Computed properties of SrNi2Si (R-3m)

This crystal was derived from SrNi2Ga (R-3m) by replacing Ga by Si.

Method
Our DFT code relaxed the cell in r2SCAN, with our DFT code's soft PAW datasets, plane waves to 500 eV, Gaussian smearing of 0.1 eV. A copy was also relaxed with the hybrid HSE06 (our DFT code).

Computing times, on virtual CPUs of a shared AMD EPYC server
Method | k-points | One run
r2SCAN (our DFT code) | 10×10×10 | 34 s on 1 CPU
r2SCAN+rVV10 (our DFT code) | 10×10×10 | 21 s on 1 CPU
SCAN+rVV10 (VASP) | 10×10×10 | not given
HSE06 (our DFT code) | 8×8×8 | 47 s on 4 CPUs
HSE12 (our DFT code) | 8×8×8 | 44 s on 4 CPUs
PBEsol+DMFT (w2dynamics) | 12×12×12 | not given
One run is the wall time to compute the 4-atom cell from scratch, at fixed geometry with those k-points, plus any analysis of its bands, orbitals and charges, which differs between methods. DMFT's k-points and times are for primitive cells, which can have fewer atoms, and one run covers its bands and all the iterations of its loop.

The properties listed below are for a state with no moment on Ni. The plasma energy is the unscreened one, from the bands' slopes on the Fermi surface, which was sampled on a fine grid of its own, and not on the k-mesh. It is not the plasmon's energy, which is shifted by transitions between bands. Among metals that have been measured, Drude fits to optical data mostly come within 10% of such values for simple and noble metals. They are up to about 40% lower for transition metals and their compounds, and lower still for strongly correlated ones. The mean over directions is a root mean square, and can be far from the value in any one direction: here the values in the basal plane and along c differ by a factor of up to 4.0. The resistivity is only the part that phonons cause in a perfect, ordered crystal, by the Boltzmann equation with harmonic phonons and no thermal expansion. In tests, half of 74 compounds measured 1.1 to 2 times r2SCAN's value, or 1.2 to 2.1 times PBEsol's, in part from their defects. A quarter measured more, carbides often several times as much, and a few about a third less than was computed. The mean over directions is the inverse of the mean conductivity, and is near a polycrystal's value. HSE06 tends to make a metal's bands too wide and its moments too large, so a GGA is often nearer to measurement.

Structure
The crystal is trigonal (R-3m). Its primitive cell in JSON:
{"lattice_angstrom": [[2.0044, 3.4717, 0.0], [-2.0044, 3.4717, 0.0], [0.0, -2.3145, 5.2518]], "species": ["Ni", "Ni", "Si", "Sr"], "fractional": [[0.1882, 0.1882, 0.5645], [0.8118, 0.8118, 0.4355], [0.5, 0.5, 0.5], [0.0, 0.0, 0.0]]}

Properties
Method | Formation energy (eV/atom) | Volume per atom (Å³) | Resistivity from phonons at 300 K (mean over directions), in μΩ cm | Drude plasma energy (mean over directions), in eV
r2SCAN | −0.497 | 18.27 | 10.8 | 5.54
HSE06 | −0.481 | 18.20 | n/a | n/a

It has no band gap in r2SCAN. It has none in HSE06 or HSE12 either. Dynamical mean-field theory (PBEsol+DMFT in w2dynamics; U = 8.5 eV and J = 0.93 eV on Ni d) describes the paramagnet at 600 K. Such results depend on U and J. The paramagnet is a Fermi liquid. It has a mass enhancement of 1.2 and no large unscreened d moment.

Stability
At 0 K, r2SCAN finds no imaginary vibration in a supercell of 256 atoms.